Relaxed structures: Cd2ZnS2Se

A uniaxial stress strained Cd2ZnS2Se along [100]. Positive strain is tensile. Indices refer to the conventional cell of the ordered crystal (Imm2). The atoms and the rest of the lattice relaxed, so that the only stress is the imposed one.

Cd2ZnS2Se (Imm2), +1% uniaxial strain along [100], relaxed in PBEsol (VASP):
{"group": "Imm2", "cell": {"a": 4.11, "b": 12.161, "c": 5.754}, "sites": [["Cd", "4d", 0, 0.3318, 0.9915], ["S", "4d", 0, 0.1592, 0.2366], ["Se", "2b", 0, 0.5, 0.279], ["Zn", "2a", 0, 0, 0.0147]]}

Cd2ZnS2Se (Imm2), +2% uniaxial strain along [100], relaxed in PBEsol (VASP):
{"group": "Imm2", "cell": {"a": 4.151, "b": 12.164, "c": 5.713}, "sites": [["Cd", "4d", 0, 0.3319, 0.0097], ["S", "4d", 0, 0.1593, 0.7625], ["Se", "2b", 0, 0.5, 0.7198], ["Zn", "2a", 0, 0, 0.9857]]}

Cd2ZnS2Se (Imm2), +3% uniaxial strain along [100], relaxed in PBEsol (VASP):
{"group": "Imm2", "cell": {"a": 4.191, "b": 12.17, "c": 5.67}, "sites": [["Cd", "4d", 0, 0.332, 0.011], ["S", "4d", 0, 0.1594, 0.7617], ["Se", "2b", 0, 0.5, 0.7187], ["Zn", "2a", 0, 0, 0.986]]}

Cd2ZnS2Se (Imm2), +3% uniaxial strain along [100], other dimensions held, relaxed in PBEsol (VASP):
{"group": "Imm2", "cell": {"a": 4.191, "b": 12.158, "c": 5.795}, "sites": [["Cd", "4d", 0, 0.3321, 0.9891], ["S", "4d", 0, 0.1594, 0.2383], ["Se", "2b", 0, 0.5, 0.2809], ["Zn", "2a", 0, 0, 0.0142]]}
